Computed properties of LaAu3B (Pm-3m)

LaAu3B was derived from LaRh3B (Pm-3m) by replacing Rh by Au.

How was it computed?
Our DFT code relaxed the cell in r2SCAN, with our DFT code's soft PAW datasets, plane waves to 500 eV, Gaussian smearing of 0.1 eV. A copy was also relaxed with the hybrid HSE06 (our DFT code) and PBEsol (our DFT code).

Computing times, on virtual CPUs of a shared AMD EPYC server
Method | k-points | One run
r2SCAN (our DFT code) | 8×8×8 | 23 s on 1 CPU
r2SCAN (GPAW) | 8×8×8 | not given
PBEsol (our DFT code) | 8×8×8 | 14 s on 1 CPU
MGGAC (VASP) | 8×8×8 | not given
r2SCAN (our DFT code, second run) | 8×8×8 | 15 s on 1 CPU
HSE06 (our DFT code) | 7×7×7 | 32 s on 4 CPUs
One run is the wall time to compute the 5-atom cell from scratch, at fixed geometry with those k-points, plus any analysis of its bands, orbitals and charges, which differs between methods.

A machine-learned potential finds that this structure, once disturbed, distorts and gains at least 53 meV per atom. HSE06 tends to make a metal's bands too wide and its moments too large, so a GGA is often nearer to measurement. The density of states is a broadened average over interpolated bands, and can be 20% or more from the value at the Fermi level itself.

Where are the atoms?
data_LaAu3B
_symmetry_space_group_name_H-M 'Pm-3m'
_symmetry_Int_Tables_number 221
_cell_length_a 4.576
_cell_length_b 4.576
_cell_length_c 4.576
_cell_angle_alpha 90
_cell_angle_beta 90
_cell_angle_gamma 90
loop_
_atom_site_label
_atom_site_fract_x
_atom_site_fract_y
_atom_site_fract_z
B1 0.5 0.5 0.5
Au1 0 0.5 0.5
La1 0 0 0

What is known of its stability?
At 0 K, PBEsol finds it unstable, with imaginary vibration at the zone centre (down to 117i cm⁻¹).

What does the calculation predict?
Property | r2SCAN | HSE06 | PBEsol
Formation energy (eV/atom) | −0.295 | −0.261 | −0.273
Volume per atom (Å³) | 19.17 | 19.09 | 18.57
Bulk modulus (GPa) | n/a | 119 | 127
Density of states at E_F (states/eV per atom) | 0.42 | 0.37 | 0.44
Shear modulus (GPa) | n/a | 17 | 20
Debye temperature from elasticity (K) | n/a | 146 | 157

It has no band gap in r2SCAN. It has none in HSE06 either. BLYP in the program VASP disagrees on the volume per atom, giving 20.75 Å³.